Relaxed structures: YSc2N3

In YSc2N3, one N atom in 12 (next to 5 Sc and 1 Y) was replaced by O or Ge. All runs used one cell of 24 atoms, in which the atoms and the lattice relaxed.

O substituting for N (next to 5 Sc and 1 Y) in YSc2N3 (Cmcm), 1 in 12, relaxed in PBE:
24
Lattice="4.6732 0.0011 4.6661 -4.6732 -0.0011 4.6661 2.335 -6.9295 0" pbc="T T T"
N 2.35 -5.672 1.167
Sc 2.284 -3.459 1.167
Y -0.002 -1.156 1.167
N -0.001 -5.752 3.51
N 4.672 -5.751 3.489
Y 2.336 -5.746 3.5
Sc -0.001 -3.467 3.45
Sc 4.672 -3.466 3.549
N -2.337 -3.392 3.5
N 2.336 -3.391 3.5
N 0 -1.26 3.504
Sc -2.337 -1.194 3.498
Sc 2.336 -1.192 3.501
Sc 0.001 -5.782 5.833
Sc 4.67 -5.762 5.833
N 2.321 -5.689 5.833
O 0.001 -3.534 5.833
Sc 2.388 -3.459 5.833
N 4.672 -3.533 5.833
N -2.333 -1.152 5.833
Y 0 -1.176 5.833
N 2.331 -1.164 5.833
Y 2.336 -5.746 8.165
N 0 -1.26 8.161

O substituting for N (next to 5 Sc and 1 Y) in YSc2N3 (Cmcm), 1 in 12, relaxed in r2SCAN:
24
Lattice="4.6595 0.001 4.6517 -4.6595 -0.001 4.6517 2.3282 -6.9094 0" pbc="T T T"
N 2.343 -5.653 1.163
Sc 2.278 -3.449 1.163
Y -0.002 -1.153 1.163
Sc -0.001 -3.458 3.441
N -0.001 -5.737 3.5
Y 2.329 -5.73 3.489
N 4.659 -5.736 3.477
Sc 4.658 -3.457 3.536
N -2.33 -3.381 3.489
N 2.329 -3.379 3.489
N 0 -1.258 3.494
Sc -2.33 -1.19 3.487
Sc 2.329 -1.189 3.49
Sc 0.001 -5.765 5.815
N 2.314 -5.67 5.815
Sc 4.656 -5.744 5.815
O 0.001 -3.525 5.815
N 4.658 -3.525 5.815
Sc 2.379 -3.449 5.815
Y 0 -1.171 5.815
N 2.324 -1.159 5.815
N -2.326 -1.147 5.815
Y 2.329 -5.73 8.14
N 0 -1.258 8.135

Ge substituting for N (next to 5 Sc and 1 Y) in YSc2N3 (Cmcm), 1 in 12, relaxed in PBE:
24
Lattice="4.7408 0.0212 4.7426 -4.7408 -0.0212 4.7426 2.3385 -7.1289 0" pbc="T T T"
N 2.289 -5.903 1.186
N -0.002 -3.611 1.186
Sc 2.205 -3.525 1.186
Y -0.032 -1.126 1.186
Sc -0.04 -3.46 3.405
N -0.039 -6.099 3.511
N 2.396 -3.471 3.55
N 0.007 -1.287 3.539
Sc -2.385 -1.214 3.534
N 4.702 -6.077 3.603
Y 2.324 -5.836 3.565
N -2.345 -3.492 3.564
Sc 2.356 -1.193 3.58
Sc 4.701 -3.439 3.709
Sc -0.096 -6.2 5.928
Sc 4.729 -5.954 5.928
N 2.383 -5.882 5.928
Ge 0.015 -3.717 5.928
Sc 2.528 -3.492 5.928
N -2.386 -1.208 5.928
N 2.387 -1.188 5.928
Y 0.033 -1.05 5.928
Y 2.324 -5.836 8.292
N 0.007 -1.287 8.317

Ge substituting for N (next to 5 Sc and 1 Y) in YSc2N3 (Cmcm), 1 in 12, relaxed in r2SCAN:
24
Lattice="4.7294 0.0206 4.7325 -4.7294 -0.0206 4.7325 2.3337 -7.1017 0" pbc="T T T"
N 2.284 -5.878 1.183
Sc 2.205 -3.517 1.183
Y -0.029 -1.125 1.183
Sc -0.036 -3.455 3.404
N -0.039 -6.07 3.501
N 2.385 -3.454 3.543
N 0.001 -1.279 3.53
Sc -2.372 -1.213 3.528
N 4.691 -6.049 3.597
Y 2.32 -5.817 3.557
N -2.344 -3.475 3.556
Sc 2.357 -1.192 3.571
Sc 4.693 -3.434 3.694
Sc -0.093 -6.164 5.916
N 2.374 -5.855 5.916
Sc 4.72 -5.931 5.916
Ge 0.013 -3.696 5.916
N 4.727 -3.587 5.916
Sc 2.515 -3.485 5.916
N -2.379 -1.2 5.916
N 2.384 -1.181 5.916
Y 0.035 -1.047 5.916
Y 2.32 -5.817 8.275
N 0.001 -1.279 8.301
